Relaxed structures: AuInClBr

In AuInClBr, every Au atom was replaced by Li, Na, K or Cu. Each began in the structure of AuInClBr, and the atoms and the lattice relaxed within its symmetry.

AuInClBr (Amm2), unstable to distortion according to a learned potential, relaxed in rev-vdW-DF2 (VASP):
{"group": "Amm2", "cell": {"a": 3.564, "b": 5.499, "c": 10.201}, "sites": [["Au", "2a", 0, 0, 0.4023], ["Br", "2b", 0.5, 0, 0.844], ["Cl", "2a", 0, 0, 0.1592], ["In", "2b", 0.5, 0, 0.5945]]}

CuInClBr (Amm2), unstable to distortion according to a learned potential, relaxed in rev-vdW-DF2 (VASP):
{"group": "Amm2", "cell": {"a": 3.517, "b": 5.099, "c": 10.103}, "sites": [["Br", "2b", 0.5, 0, 0.8528], ["Cl", "2a", 0, 0, 0.1673], ["Cu", "2a", 0, 0, 0.3911], ["In", "2b", 0.5, 0, 0.5888]]}
